Computed properties of Hg4SnSe5 (R-3m)

This crystal was built from Pb4SnSe5 (R3m; itself made from Pb4SnS4Te by substitution) by replacing Pb by Hg.

Method
The geometry is from r2SCAN (VASP, 450 eV cutoff) under symmetry constraints. Values from PBEsol (VASP) and the machine-learned potential MACE-MPA-0 follow a separate relaxation.

Computing times, on virtual CPUs of a shared Intel Xeon server
Method | k-points | One run
r2SCAN (VASP) | 8×8×8 | 4 min on 6 CPUs
PBEsol (VASP) | 8×8×8 | 2.3 min on 4 CPUs
TASK (VASP) | 8×8×8 | 3.9 min on 6 CPUs
HSE06 (VASP) | 5×5×5 | 72 min on 16 CPUs
MACE-MPA-0 | n/a | under 1 s on 1 CPU
One run is the wall time to compute the 10-atom cell from scratch, at fixed geometry with those k-points, plus any analysis of its bands, orbitals and charges, which differs between methods.

A machine-learned potential finds that this structure, once disturbed, distorts and gains at least 83 meV per atom. The density of states is a broadened average over interpolated bands, and can be 20% or more from the value at the Fermi level itself.

Properties
Formation energy (eV/atom): r2SCAN gives −0.199, PBEsol gives −0.199, MACE-MPA-0 gives −0.153
Volume per atom (Å³): r2SCAN gives 24.34, PBEsol gives 23.50, MACE-MPA-0 gives 25.13
Density of states at E_F (states/eV per atom): r2SCAN gives 0.26, PBEsol gives 0.29

It has no band gap in r2SCAN. With 11×11×11 k-points in place of 8×8×8, r2SCAN gives a density of states at E_F of 0.22 states/eV per atom.

Stability
At 0 K, MACE-MPA-0 finds it unstable, with imaginary vibration at the zone centre (down to 62i cm⁻¹).

Structure
The crystal is trigonal (R-3m). Its primitive cell in extended XYZ format, in Å:
10
Lattice="0 4.1076 0 0 2.0538 3.5573 16.6596 -2.0538 -1.1858" pbc="T T T"
Se 1.635 4.108 2.372
Se 4.998 0 0
Se 8.361 2.054 1.186
Se 11.696 4.108 2.372
Se 14.96 0 0
Sn 13.328 2.054 1.186
Hg 0.162 0 0
Hg 3.393 2.054 1.186
Hg 6.603 4.108 2.372
Hg 9.834 0 0